Relaxed structures: Y2O3

The amount of As in Y2O3 was varied, by putting it in place of one O atom (4-fold site) in cells of 45, 30 and 15 atoms. In each cell the atoms and the lattice relaxed.

Y2O3 (P-3m1), relaxed in WC (GPAW):
{"group": "P-3m1", "cell": {"a": 3.63, "c": 5.774}, "sites": [["O", "1a", 0, 0, 0], ["O", "2d", "1/3", "2/3", 0.6465], ["Y", "2d", "1/3", "2/3", 0.2488]]}

Y2O3 (P-3m1), relaxed in MS-PBEl (VASP):
{"group": "P-3m1", "cell": {"a": 3.668, "c": 5.911}, "sites": [["O", "1a", 0, 0, 0], ["O", "2d", "1/3", "2/3", 0.6468], ["Y", "2d", "1/3", "2/3", 0.2501]]}

As substituting for O (4-fold site) in Y2O3 (P-3m1), 3.7% As, spin-polarized, relaxed in r2SCAN (our DFT code):
{"group": "R3m", "cell": {"a": 11.216, "c": 17.617}, "sites": [["As", "3a", 0, 0, 0.5234], ["O", "3a", 0, 0, 0.2295], ["O", "3a", 0, 0, 0.8925], ["O", "9b", 0.1066, 0.2132, 0.988], ["O", "9b", 0.11, 0.555, 0.3278], ["O", "9b", 0.1111, 0.2221, 0.335], ["O", "9b", 0.1957, 0.3914, 0.1057], ["O", "9b", 0.2157, 0.1079, 0.7834], ["O", "9b", 0.2211, 0.1105, 0.1094], ["O", "18c", 0.0094, 0.3361, 0.8984], ["Y", "3a", 0, 0, 0.0271], ["Y", "3a", 0, 0, 0.3597], ["Y", "3a", 0, 0, 0.6936], ["Y", "9b", 0.0665, 0.5332, 0.1982], ["Y", "9b", 0.1097, 0.2195, 0.86], ["Y", "9b", 0.1105, 0.2211, 0.1957], ["Y", "18c", 0.005, 0.3278, 0.029]]}

As substituting for O (4-fold site) in Y2O3 (P-3m1), 3.7% As, spin-polarized, relaxed in PBEsol (our DFT code):
{"group": "R3m", "cell": {"a": 11.152, "c": 17.424}, "sites": [["As", "3a", 0, 0, 0.5245], ["O", "3a", 0, 0, 0.2296], ["O", "3a", 0, 0, 0.8931], ["O", "9b", 0.1068, 0.2136, 0.9883], ["O", "9b", 0.1097, 0.5548, 0.3276], ["O", "9b", 0.111, 0.5555, 0.0015], ["O", "9b", 0.1968, 0.3936, 0.106], ["O", "9b", 0.2151, 0.1075, 0.7831], ["O", "9b", 0.2207, 0.1104, 0.1094], ["O", "18c", 0.0096, 0.336, 0.8983], ["Y", "3a", 0, 0, 0.0276], ["Y", "3a", 0, 0, 0.3603], ["Y", "3a", 0, 0, 0.6931], ["Y", "9b", 0.0665, 0.5333, 0.1977], ["Y", "9b", 0.1096, 0.2192, 0.8598], ["Y", "9b", 0.1105, 0.2211, 0.1959], ["Y", "18c", 0.0049, 0.3278, 0.029]]}

As substituting for O (4-fold site) in Y2O3 (P-3m1), 5.56% As, spin-polarized, relaxed in r2SCAN (our DFT code):
{"group": "P31m", "cell": {"a": 6.475, "c": 11.96}, "sites": [["As", "1a", 0, 0, 0.6456], ["O", "1a", 0, 0, 0.1703], ["O", "2b", "1/3", "2/3", 0.1737], ["O", "2b", "1/3", "2/3", 0.6929], ["O", "3c", 0, 0.331, 0.0049], ["O", "3c", 0, 0.3812, 0.4836], ["O", "3c", 0, 0.6666, 0.8353], ["O", "3c", 0, 0.6769, 0.3157], ["Y", "1a", 0, 0, 0.3676], ["Y", "1a", 0, 0, 0.8935], ["Y", "2b", "1/3", "2/3", 0.3667], ["Y", "2b", "1/3", "2/3", 0.8868], ["Y", "3c", 0, 0.594, 0.6276], ["Y", "3c", 0, 0.6675, 0.1271]]}

As substituting for O (4-fold site) in Y2O3 (P-3m1), 5.56% As, spin-polarized, relaxed in PBEsol (our DFT code):
{"group": "P31m", "cell": {"a": 6.441, "c": 11.811}, "sites": [["As", "1a", 0, 0, 0.6439], ["O", "1a", 0, 0, 0.1706], ["O", "2b", "1/3", "2/3", 0.1732], ["O", "2b", "1/3", "2/3", 0.6938], ["O", "3c", 0, 0.3311, 0.0046], ["O", "3c", 0, 0.3792, 0.4838], ["O", "3c", 0, 0.6664, 0.8348], ["O", "3c", 0, 0.6764, 0.3161], ["Y", "1a", 0, 0, 0.3692], ["Y", "1a", 0, 0, 0.8915], ["Y", "2b", "1/3", "2/3", 0.3667], ["Y", "2b", "1/3", "2/3", 0.8875], ["Y", "3c", 0, 0.5947, 0.6283], ["Y", "3c", 0, 0.6681, 0.1266]]}

As substituting for O (4-fold site) in Y2O3 (P-3m1), 5.56% As, spin-polarized, relaxed in HSE06 (our DFT code):
{"group": "P31m", "cell": {"a": 6.461, "c": 11.98}, "sites": [["As", "1a", 0, 0, 0.3556], ["O", "1a", 0, 0, 0.8299], ["O", "2b", "1/3", "2/3", 0.307], ["O", "2b", "1/3", "2/3", 0.8261], ["O", "3c", 0, 0.3229, 0.6849], ["O", "3c", 0, 0.3329, 0.1644], ["O", "3c", 0, 0.6149, 0.5162], ["O", "3c", 0, 0.6696, 0.9949], ["Y", "1a", 0, 0, 0.1052], ["Y", "1a", 0, 0, 0.6351], ["Y", "2b", "1/3", "2/3", 0.1135], ["Y", "2b", "1/3", "2/3", 0.6331], ["Y", "3c", 0, 0.333, 0.8725], ["Y", "3c", 0, 0.4075, 0.372]]}

As substituting for O (4-fold site) in Y2O3 (P-3m1), 11.1% As, spin-polarized, relaxed in r2SCAN (our DFT code):
{"group": "P31m", "cell": {"a": 6.718, "c": 6.111}, "sites": [["As", "1a", 0, 0, 0.7658], ["O", "2b", "1/3", "2/3", 0.6112], ["O", "3c", 0, 0.4212, 0.023], ["O", "3c", 0, 0.6899, 0.3552], ["Y", "1a", 0, 0, 0.2532], ["Y", "2b", "1/3", "2/3", 0.2294], ["Y", "3c", 0, 0.6002, 0.7218]]}

As substituting for O (4-fold site) in Y2O3 (P-3m1), 11.1% As, spin-polarized, relaxed in PBEsol (our DFT code):
{"group": "P31m", "cell": {"a": 6.684, "c": 6.001}, "sites": [["As", "1a", 0, 0, 0.7732], ["O", "2b", "1/3", "2/3", 0.6121], ["O", "3c", 0, 0.4134, 0.0191], ["O", "3c", 0, 0.6843, 0.3513], ["Y", "1a", 0, 0, 0.263], ["Y", "2b", "1/3", "2/3", 0.2295], ["Y", "3c", 0, 0.6026, 0.7231]]}

As substituting for O (4-fold site) in Y2O3 (P-3m1), 11.1% As, spin-polarized, relaxed in WC (GPAW):
{"group": "P31m", "cell": {"a": 6.67, "c": 5.994}, "sites": [["As", "1a", 0, 0, 0.7726], ["O", "2b", "1/3", "2/3", 0.6123], ["O", "3c", 0, 0.4127, 0.0192], ["O", "3c", 0, 0.6841, 0.3514], ["Y", "1a", 0, 0, 0.2623], ["Y", "2b", "1/3", "2/3", 0.2297], ["Y", "3c", 0, 0.6021, 0.7231]]}

As substituting for O (4-fold site) in Y2O3 (P-3m1), 11.1% As, spin-polarized, relaxed in MS-PBEl (VASP):
{"group": "P31m", "cell": {"a": 6.771, "c": 6.165}, "sites": [["As", "1a", 0, 0, 0.7737], ["O", "2b", "1/3", "2/3", 0.6099], ["O", "3c", 0, 0.4313, 0.0229], ["O", "3c", 0, 0.6926, 0.3564], ["Y", "1a", 0, 0, 0.2597], ["Y", "2b", "1/3", "2/3", 0.2264], ["Y", "3c", 0, 0.6004, 0.7187]]}
